Relaxed structures: Ge5H10N2Te2

In Ge5H10N2Te2 at 6 GPa, every Ge atom was replaced by Si or Pb. Each began in the structure of Ge5H10N2Te2, and the atoms and the lattice relaxed at 6 GPa within its symmetry.

Ge5H10N2Te2 (C2/c), at 6 GPa, relaxed in r2SCAN+rVV10+SOC:
{"group": "C2/c", "cell": {"a": 10.987, "b": 9.746, "c": 8.866, "beta": 93.34}, "sites": [["Ge", "4e", 0, 0.4526, 0.25], ["Ge", "8f", 0.0223, 0.2621, 0.5232], ["Ge", "8f", 0.2049, 0.2375, 0.2066], ["H", "8f", 0.0514, 0.2024, 0.8539], ["H", "8f", 0.0969, 0.4686, 0.8437], ["H", "8f", 0.1116, 0.3745, 0.5756], ["H", "8f", 0.206, 0.1612, 0.7157], ["H", "8f", 0.2425, 0.3488, 0.9165], ["N", "8f", 0.0815, 0.3431, 0.1199], ["Te", "8f", 0.1389, 0.0673, 0.4074]]}

Si5H10N2Te2 (C2/c), at 6 GPa, relaxed in r2SCAN+rVV10+SOC:
{"group": "C2/c", "cell": {"a": 10.897, "b": 9.593, "c": 8.636, "beta": 94.17}, "sites": [["H", "8f", 0.0567, 0.2012, 0.8613], ["H", "8f", 0.0954, 0.4751, 0.8424], ["H", "8f", 0.0998, 0.3739, 0.5925], ["H", "8f", 0.2065, 0.1603, 0.7318], ["H", "8f", 0.2445, 0.1518, 0.0825], ["N", "8f", 0.0758, 0.3402, 0.1244], ["Si", "4e", 0, 0.4454, 0.25], ["Si", "8f", 0.0176, 0.2649, 0.5227], ["Si", "8f", 0.1984, 0.2426, 0.2031], ["Te", "8f", 0.143, 0.0793, 0.4124]]}

Pb5H10N2Te2 (C2/c), at 6 GPa, relaxed in r2SCAN+rVV10:
{"group": "C2/c", "cell": {"a": 10.509, "b": 10.256, "c": 10.514, "beta": 95.81}, "sites": [["H", "8f", 0.0112, 0.2247, 0.7852], ["H", "8f", 0.1177, 0.4822, 0.0723], ["H", "8f", 0.1331, 0.383, 0.4435], ["H", "8f", 0.2027, 0.025, 0.019], ["H", "8f", 0.2242, 0.2847, 0.151], ["N", "8f", 0.0829, 0.3247, 0.3766], ["Pb", "4e", 0, 0.4869, 0.25], ["Pb", "8f", 0.0857, 0.298, 0.0081], ["Pb", "8f", 0.2473, 0.2022, 0.3225], ["Te", "8f", 0.1155, 0.0079, 0.6401]]}

Pb5H10N2Te2 (C2/c), at 6 GPa, relaxed in rVV10:
{"group": "C2/c", "cell": {"a": 10.661, "b": 10.336, "c": 10.625, "beta": 95.8}, "sites": [["H", "8f", 0.0104, 0.2244, 0.785], ["H", "8f", 0.1215, 0.4836, 0.0736], ["H", "8f", 0.1324, 0.3842, 0.4451], ["H", "8f", 0.2, 0.0245, 0.0181], ["H", "8f", 0.2265, 0.2819, 0.1508], ["N", "8f", 0.0828, 0.3257, 0.3784], ["Pb", "4e", 0, 0.4885, 0.25], ["Pb", "8f", 0.0882, 0.2986, 0.0075], ["Pb", "8f", 0.2461, 0.1989, 0.3244], ["Te", "8f", 0.1136, 0.01, 0.6393]]}

Pb5H10N2Te2 (C2/c), at 6 GPa, relaxed in r2SCAN+rVV10+SOC:
{"group": "C2/c", "cell": {"a": 10.498, "b": 10.288, "c": 10.444, "beta": 95.85}, "sites": [["H", "8f", 0.0106, 0.2226, 0.7855], ["H", "8f", 0.1186, 0.4807, 0.0744], ["H", "8f", 0.134, 0.3842, 0.4444], ["H", "8f", 0.2027, 0.0281, 0.0193], ["H", "8f", 0.2256, 0.2849, 0.152], ["N", "8f", 0.0833, 0.328, 0.3757], ["Pb", "4e", 0, 0.4902, 0.25], ["Pb", "8f", 0.0858, 0.2988, 0.0094], ["Pb", "8f", 0.2465, 0.203, 0.3227], ["Te", "8f", 0.1151, 0.0054, 0.6405]]}
